Relaxed structures: WSi2O6

Films of WSi2O6 with (001) faces were cut to different thicknesses. Each has the bulk's composition, and bare surfaces. Indices refer to the conventional cell of the ordered crystal (C2/c). The in-plane lattice was held at the bulk's, and all atoms relaxed.

WSi2O6 (C2/c), relaxed in HSE06:
{"group": "C2/c", "cell": {"a": 9.883, "b": 8.527, "c": 5.092, "beta": 108.39}, "sites": [["O", "8f", 0.124, 0.2292, 0.6792], ["O", "8f", 0.1341, 0.0921, 0.1641], ["O", "8f", 0.1376, 0.4942, 0.9504], ["Si", "8f", 0.1885, 0.4025, 0.7249], ["W", "4e", 0, 0.0693, 0.75]]}

WSi2O6 (C2/c), relaxed in PBEsol:
{"group": "C2/c", "cell": {"a": 9.876, "b": 8.556, "c": 5.098, "beta": 108.25}, "sites": [["O", "8f", 0.1239, 0.2286, 0.6769], ["O", "8f", 0.1334, 0.0924, 0.1635], ["O", "8f", 0.136, 0.4909, 0.955], ["Si", "8f", 0.1885, 0.4024, 0.7266], ["W", "4e", 0, 0.0694, 0.75]]}

The (001) surface of WSi2O6 (C2/c), 4.8 Å film, relaxed in HSE06:
18
Lattice="6.5274 -0.0154 0 -0.9439 6.4588 0 0 0 17.4059" pbc="T T F"
O 1.904 3.417 6.596
O 4.213 1.212 7.011
O -0.608 5.388 7.011
Si 2.776 2.133 7.351
Si 0.508 4.098 7.351
W 6.161 0.782 7.454
O 1.54 1.056 7.477
O -0.38 2.722 7.479
O 3.227 2.841 8.704
O 1.149 4.649 8.702
O 4.756 4.768 9.927
O 2.836 6.433 9.929
W 5.686 0.233 9.952
Si 3.868 3.392 10.054
Si 1.6 5.357 10.055
O 4.984 2.102 10.395
O 0.163 6.278 10.395
O 2.472 4.073 10.81

The (001) surface of WSi2O6 (C2/c), 4.8 Å film, relaxed in PBEsol:
18
Lattice="6.5333 -0.0005 0 -0.93 6.4668 0 0 0 17.4059" pbc="T T F"
O 1.887 3.396 6.593
O 4.197 1.18 7.019
O -0.634 5.368 7.018
Si 2.765 2.117 7.361
Si 0.496 4.083 7.361
W 6.148 0.773 7.46
O 1.531 1.031 7.502
O 6.129 2.706 7.5
O 3.239 2.858 8.701
O 1.158 4.654 8.704
O 3.796 0.014 9.904
W 5.712 0.271 9.946
O 4.801 4.805 9.906
Si 3.902 3.429 10.045
Si 1.632 5.395 10.045
O 5.031 2.143 10.388
O 0.2 6.331 10.387
O 2.511 4.116 10.813

The (001) surface of WSi2O6 (C2/c), 4.8 Å film, relaxed in r2SCAN:
18
Lattice="6.5263 -0.0093 0 -0.9376 6.4586 0 0 0 17.4059" pbc="T T F"
O 1.894 3.404 6.597
O 4.197 1.203 7.006
O -0.614 5.371 7.008
Si 2.77 2.127 7.355
Si 0.505 4.091 7.356
W 6.153 0.779 7.457
O 1.543 1.044 7.495
O -0.393 2.722 7.497
O 3.229 2.845 8.704
O 1.153 4.65 8.702
W 5.693 0.247 9.949
O 4.775 4.773 9.909
O 2.84 6.451 9.911
Si 3.877 3.404 10.05
Si 1.612 5.368 10.051
O 4.996 2.124 10.398
O 0.186 6.292 10.4
O 2.489 4.09 10.809
